Computed properties of SrCaC2O6 (R-3)

This crystal was modelled from CaCO3 (R-3c) by replacing 50% of the Ca by Sr in an ordered pattern.

Structure relaxed by PBEsol in the program VASP. Also run on that structure: the hybrid HSE06@PBE (GPAW). Relaxed separately: the machine-learned potential MACE-MPA-0.

Computing times, on virtual CPUs of a shared Intel Xeon server
Method | k-points | One run
PBEsol (VASP) | 6×6×6 | not given
SCAN (GPAW) | 6×6×6 | 9.6 min on 6 CPUs
HSE06@PBE (GPAW) | 3×3×3 | 3.2 min on 2 CPUs
MACE-MPA-0 | n/a | under 1 s on 1 CPU
One run is the wall time to compute the 10-atom cell from scratch, at fixed geometry with those k-points, plus any analysis of its bands, orbitals and charges, which differs between methods.

The formation energy's elemental references include diamond-cubic C.

The crystal is trigonal (R-3). Its primitive cell in extended XYZ format, in Å:
10
Lattice="-5.1104 0 0 -2.5552 -4.4258 0 2.5552 1.4753 5.8248" pbc="T T T"
C 0 0 4.315
C -5.11 -2.951 1.51
O -4.365 -1.059 4.324
O -2.011 -3.251 4.324
O -3.821 -2.834 1.501
O -0.746 -1.892 1.501
O -3.099 0.3 1.501
O -1.29 -0.117 4.324
Sr 0 0 0
Ca -2.555 -1.475 2.912

At 0 K, PBEsol finds no imaginary vibration at the zone centre, though MACE-MPA-0 finds a vibration that is very soft or unstable. Its PBEsol energy of mixing from CaCO3 and SrCO3 in the R-3c structure is −3 meV/atom.

Property | Method and value
Band gap (eV) | PBEsol gives 4.94, HSE06@PBE gives 7.05
Formation energy (eV/atom) | PBEsol gives −2.353, MACE-MPA-0 gives −2.452
Volume per atom (Å³) | PBEsol gives 13.17, MACE-MPA-0 gives 13.65
Mean static permittivity | PBEsol gives 10.8
Bulk modulus (GPa) | PBEsol gives 74, MACE-MPA-0 gives 68
Harmonic-mean electron mass (m_e) | PBEsol gives 1.624

In PBEsol the gap is indirect; the valence edge is mainly O p; the conduction edge is mainly C p and O p.